Orthorhombic V3Co4Ge2Si2 from first principles

V3Co4Ge2Si2 was built from Zr3Co4Ge2Si2 (Immm) by replacing Zr by V.

How was it computed?
We optimised the atoms and lattice with plane-wave r2SCAN, keeping the symmetry. For comparison we relaxed it with the hybrid HSE06, PBEsol and the machine-learned potential MACE-MPA-0.

Computing times, on virtual CPUs of a shared AMD EPYC server
Method | k-points | One run
r2SCAN | 9×9×9 | 2.1 min on 1 CPU
PBEsol | 9×9×9 | 72 s on 1 CPU
r2SCAN+rVV10 | 9×9×9 | 49 s on 2 CPUs
HSE06 | 9×9×9 | 58 s on 16 CPUs
HISS | 9×9×9 | 75 s on 16 CPUs
MACE-MPA-0 | n/a | under 1 s on 1 CPU
One run is the wall time to compute the 11-atom cell from scratch, at fixed geometry with those k-points, plus any analysis of its bands, orbitals and charges, which differs between methods.

The properties listed below are for a state with no moment on Co. HSE06 tends to make a metal's bands too wide and its moments too large, so a GGA is often nearer to measurement. The density of states is a broadened average over interpolated bands, and can be 20% or more from the value at the Fermi level itself.

Where are the atoms?
The crystal is orthorhombic (Immm). Its primitive cell in POSCAR format:
V3Co4Ge2Si2
1.0
-3.5946 0 0
0 6.3172 0
1.7973 -3.1586 -5.9614
Si Co Ge V
2 4 2 3
Direct
0.7864 0.7864 0.5728
0.2136 0.2136 0.4272
0.6807 0.9793 0.3614
0.3193 0.0207 0.6385
0.6807 0.3822 0.3614
0.3193 0.6178 0.6385
0.5 0.701 0
0.5 0.299 0
0 0 0
0.1264 0.6264 0.2529
0.8736 0.3736 0.7471

What is known of its stability?
At 0 K, PBEsol finds no imaginary vibration at the zone centre.

What does the calculation predict?
Property | r2SCAN | HSE06 | PBEsol | MACE-MPA-0
Formation energy (eV/atom) | −0.293 | −0.179 | −0.428 | −0.364
Volume per atom (Å³) | 12.31 | 12.08 | 12.20 | 12.59
Bulk modulus (GPa) | 209 | n/a | 210 | 178
Density of states within 0.4 eV of E_F (states/eV per atom) | 0.84 | 0.44 | 0.95 | n/a
Shear modulus (GPa) | 98 | n/a | 93 | 73
Debye temperature from elasticity (K) | 530 | n/a | 517 | 461
Highest phonon at Γ (cm⁻¹) | n/a | n/a | 493 | 444

It has no band gap in r2SCAN, and the states at the Fermi level are mainly V d and Co d. It has none in HSE06 or HISS either.